Relaxed structures: HfZrN2

In HfZrN2, every Hf atom was replaced by Ti, Nb or Ru. Each began in the structure of HfZrN2, and the atoms and the lattice relaxed within its symmetry.

HfZrN2 (C2/m), relaxed in LDA (SIESTA):
{"group": "C2/m", "cell": {"a": 13.875, "b": 3.181, "c": 6.368, "beta": 103.17}, "sites": [["Hf", "2a", 0, 0, 0], ["Hf", "4i", 0.1669, 0.5, 0.8319], ["N", "4i", 0.003, 0.5, 0.7584], ["N", "4i", 0.1666, 0, 0.0769], ["N", "4i", 0.1672, 0, 0.5911], ["Zr", "2c", 0, 0, 0.5], ["Zr", "4i", 0.166, 0.5, 0.3352]]}

TiZrN2 (C2/m), relaxed in LDA (SIESTA):
{"group": "C2/m", "cell": {"a": 13.512, "b": 3.09, "c": 6.171, "beta": 103.28}, "sites": [["N", "4i", 0.005, 0.5, 0.7647], ["N", "4i", 0.1667, 0, 0.0693], ["N", "4i", 0.1675, 0, 0.5943], ["Ti", "2a", 0, 0, 0], ["Ti", "4i", 0.1661, 0.5, 0.8389], ["Zr", "2c", 0, 0, 0.5], ["Zr", "4i", 0.1659, 0.5, 0.3247]]}

NbZrN2 (C2/m), unstable to distortion according to a learned potential, relaxed in r2SCAN (VASP):
{"group": "C2/m", "cell": {"a": 13.882, "b": 3.171, "c": 6.367, "beta": 102.9}, "sites": [["N", "4i", 0.0007, 0.5, 0.2485], ["N", "4i", 0.1673, 0, 0.5842], ["N", "4i", 0.1684, 0, 0.0811], ["Nb", "2a", 0, 0, 0], ["Nb", "4i", 0.1624, 0.5, 0.8361], ["Zr", "2c", 0, 0, 0.5], ["Zr", "4i", 0.1666, 0.5, 0.3261]]}

NbZrN2 (C2/m), unstable to distortion according to a learned potential, relaxed in PBEsol (VASP):
{"group": "C2/m", "cell": {"a": 13.774, "b": 3.147, "c": 6.322, "beta": 103.26}, "sites": [["N", "4i", 0.0019, 0.5, 0.7546], ["N", "4i", 0.1667, 0, 0.0793], ["N", "4i", 0.1674, 0, 0.5865], ["Nb", "2a", 0, 0, 0], ["Nb", "4i", 0.1658, 0.5, 0.8355], ["Zr", "2c", 0, 0, 0.5], ["Zr", "4i", 0.1661, 0.5, 0.3288]]}

NbZrN2 (C2/m), unstable to distortion according to a learned potential, relaxed in LDA (SIESTA):
{"group": "C2/m", "cell": {"a": 13.722, "b": 3.136, "c": 6.301, "beta": 103.27}, "sites": [["N", "4i", 0.0018, 0.5, 0.7542], ["N", "4i", 0.1667, 0, 0.0795], ["N", "4i", 0.1674, 0, 0.5861], ["Nb", "2a", 0, 0, 0], ["Nb", "4i", 0.1659, 0.5, 0.8354], ["Zr", "2c", 0, 0, 0.5], ["Zr", "4i", 0.1661, 0.5, 0.3289]]}

RuZrN2 (C2/m), relaxed in r2SCAN (VASP):
{"group": "C2/m", "cell": {"a": 13.562, "b": 3.306, "c": 5.937, "beta": 105.95}, "sites": [["N", "4i", 0.0047, 0.5, 0.7625], ["N", "4i", 0.1663, 0, 0.0248], ["N", "4i", 0.1681, 0, 0.5489], ["Ru", "2a", 0, 0, 0], ["Ru", "4i", 0.1674, 0.5, 0.8019], ["Zr", "2c", 0, 0, 0.5], ["Zr", "4i", 0.1671, 0.5, 0.2862]]}

RuZrN2 (C2/m), relaxed in PBEsol (VASP):
{"group": "C2/m", "cell": {"a": 13.454, "b": 3.286, "c": 5.87, "beta": 106.21}, "sites": [["N", "4i", 0.0071, 0.5, 0.7679], ["N", "4i", 0.1663, 0, 0.02], ["N", "4i", 0.1684, 0, 0.55], ["Ru", "2a", 0, 0, 0], ["Ru", "4i", 0.1681, 0.5, 0.7999], ["Zr", "2c", 0, 0, 0.5], ["Zr", "4i", 0.1661, 0.5, 0.2874]]}

RuZrN2 (C2/m), relaxed in LDA (SIESTA):
{"group": "C2/m", "cell": {"a": 13.404, "b": 3.275, "c": 5.848, "beta": 106.21}, "sites": [["N", "4i", 0.0071, 0.5, 0.7679], ["N", "4i", 0.1663, 0, 0.0201], ["N", "4i", 0.1683, 0, 0.5498], ["Ru", "2a", 0, 0, 0], ["Ru", "4i", 0.1681, 0.5, 0.7994], ["Zr", "2c", 0, 0, 0.5], ["Zr", "4i", 0.1661, 0.5, 0.2876]]}

TiZrN2 (C2/m), held on the lattice of HfZrN2, relaxed in r2SCAN (VASP):
{"group": "C2/m", "cell": {"a": 14.02, "b": 3.212, "c": 6.45, "beta": 103.12}, "sites": [["N", "4i", 0.0032, 0.5, 0.76], ["N", "4i", 0.1667, 0, 0.0718], ["N", "4i", 0.1672, 0, 0.5892], ["Ti", "2a", 0, 0, 0], ["Ti", "4i", 0.1638, 0.5, 0.8419], ["Zr", "2c", 0, 0, 0.5], ["Zr", "4i", 0.1668, 0.5, 0.3214]]}

TiZrN2 (C2/m), held on the lattice of HfZrN2, relaxed in PBEsol (VASP):
{"group": "C2/m", "cell": {"a": 13.938, "b": 3.196, "c": 6.402, "beta": 103.16}, "sites": [["N", "4i", 0.0036, 0.5, 0.7614], ["N", "4i", 0.1665, 0, 0.071], ["N", "4i", 0.1673, 0, 0.5904], ["Ti", "2a", 0, 0, 0], ["Ti", "4i", 0.1641, 0.5, 0.8409], ["Zr", "2c", 0, 0, 0.5], ["Zr", "4i", 0.1666, 0.5, 0.3223]]}

TiZrN2 (C2/m), held on the lattice of HfZrN2, relaxed in LDA (SIESTA):
{"group": "C2/m", "cell": {"a": 13.875, "b": 3.181, "c": 6.368, "beta": 103.17}, "sites": [["N", "4i", 0.0039, 0.5, 0.7622], ["N", "4i", 0.1665, 0, 0.0705], ["N", "4i", 0.1673, 0, 0.5913], ["Ti", "2a", 0, 0, 0], ["Ti", "4i", 0.1644, 0.5, 0.8408], ["Zr", "2c", 0, 0, 0.5], ["Zr", "4i", 0.1665, 0.5, 0.3226]]}
